KLiO8I2 (R-3m)

KLiO8I2 was modelled from CsNaO8I2 (R-3m; itself made from CsKO8Cl2 by substitution) by replacing Cs by K, then replacing Na by Li.

We optimised the atoms and lattice with plane-wave PBEsol in VASP, keeping the symmetry. We then ran LAK (VASP) on the result. For comparison we relaxed it with the machine-learned potential MACE-MPA-0.

Computing times, on virtual CPUs of a shared server
Method | k-points | One run
PBEsol (VASP) | 5×5×5 | 2.4 min on 1 CPU
LAK (VASP) | 5×5×5 | 9.6 min on 1 CPU
MACE-MPA-0 | n/a | under 1 s on 1 CPU
One run is the wall time to compute the 12-atom cell from scratch, at fixed geometry with those k-points, plus any analysis of its bands, orbitals and charges, which differs between methods.

A machine-learned potential finds that this structure, once disturbed, distorts and gains at least 50 meV per atom. Spin-orbit coupling is left out of the properties listed below, though the crystal holds I. The formation energy's elemental references include the I2 molecule.

Property | PBEsol | MACE-MPA-0 | LAK
Band gap (eV) | 2.04 | n/a | 2.81
Formation energy (eV/atom) | −0.733 | −0.825 | n/a
Volume per atom (Å³) | 15.98 | 17.74 | n/a
Harmonic-mean electron mass (m_e) | 0.544 | n/a | n/a

In PBEsol the gap is direct; the valence edge is mainly O p; the conduction edge is mainly O p. Local-orbital PBEsol in the program SIESTA disagrees on the formation energy, giving −0.471 eV/atom.

At 0 K, MACE-MPA-0 finds it unstable, with imaginary vibration at the zone centre (down to 64i cm⁻¹).

The crystal is trigonal (R-3m). Its primitive cell in fractional coordinates:
a, b, c = 5.811, 5.811, 7.365 Å; α, β, γ = 113.24°, 113.24°, 60°
O 0.5868 0.0788 0.7443
O 0.3668 0.3668 0.1004
O 0.4132 0.9212 0.2557
O 0.0788 0.0788 0.7443
O 0.9212 0.9212 0.2557
O 0.9212 0.4132 0.2557
O 0.6332 0.6332 0.8996
O 0.0788 0.5868 0.7443
Li 0 0 0
I 0.7237 0.7237 0.1711
I 0.2763 0.2763 0.8289
K 0.5 0.5 0.5